HoCr6Al6 (Immm)

The starting structure is that of ZrFe6Al6 (Immm), with Zr replaced by Ho, and Fe replaced by Cr.

VASP relaxed the atoms and the lattice in PBE, with PBE PAW potentials (Al, Cr_pv, Ho_3), a 520 eV cutoff, Gaussian smearing of 0.1 eV and 6×6×6 k-points along the computed cell's own vectors. The spins are collinear and spin–orbit coupling is left out, so no moment has an orbital part. An atom's moment is the part within a sphere round it, so the atoms' moments needn't add up to the cell's. In a test, a search of spin orders like the one below ended with antiparallel spins for three in four known antiferromagnets, and with parallel ones for seven in eight ferromagnets.

Computing times, on virtual CPUs of a shared Intel Xeon server
Method | k-points | Work | Runs | Total CPU time
PBE (VASP) | 6×6×6 | 1 cell of 13 atoms, relaxed | 7 | 7.9 h
A total includes any relaxation, mostly from another method's geometry, and further runs for band edges, spin states, other properties or references, whose cells and meshes can differ.

The 4f electrons of Ho are frozen in the core, as in Ho³⁺, so no computed moment includes theirs. By Hund's rules the free ion has 10 μB, from spin and orbit together, and a crystal's field can lower that. The PBE formation energy is against the pure elements, each relaxed by the same method, and has no fitted corrections. In a test on known compounds, such values lay typically 0.05 eV per atom from measured enthalpies, and over 0.18 in one case of ten. It doesn't show whether the crystal is stable against other compounds.

The crystal is orthorhombic (Immm). Its 13-atom cell in extended XYZ format, in Å:
13
Lattice="-2.5213 4.3964 4.3343 2.5213 -4.3964 4.3343 2.5213 4.3964 -4.3343" pbc="T T T"
Al 0 0 5.671
Al 0 0 2.998
Al 0 2.911 0
Al 0 5.881 0
Al 2.521 0 1.655
Al 0 4.396 2.679
Cr 1.261 2.198 2.167
Cr -1.261 2.198 2.167
Cr 1.261 -2.198 2.167
Cr 1.261 2.198 -2.167
Cr 0 2.27 4.334
Cr 2.521 2.127 0
Ho 0 0 0

Spin moments in μB, without the 4f electrons of Ho, in the same order of atoms:
PBE: 0.00 0.00 0.00 0.00 0.00 0.00 0.00 0.00 0.00 0.00 −0.01 −0.01 0.00

Property | Method and value
Net spin moment of the 13-atom cell, without the 4f electrons of Ho | PBE gives 0.00 μB
Formation energy | PBE gives −0.111 eV/atom
Volume | PBE gives 14.78 Å³ per atom

In PBE the state given has no atom with a moment of 0.1 μB or more, and no gap or one of under 0.1 eV. Its spins started with sizes of 3 μB on Cr. The crystal was first relaxed from a start with parallel spins, and two other patterns of signs were then tried at that geometry. The first state is the one given. The nearest other had antiparallel spins that cancel, and lay 5 meV per atom of Cr above it. So small a difference leaves the true order open. The relaxation kept the symmetry of the atoms and their starting spins. Any distortions of under 0.02 Å were then averaged out.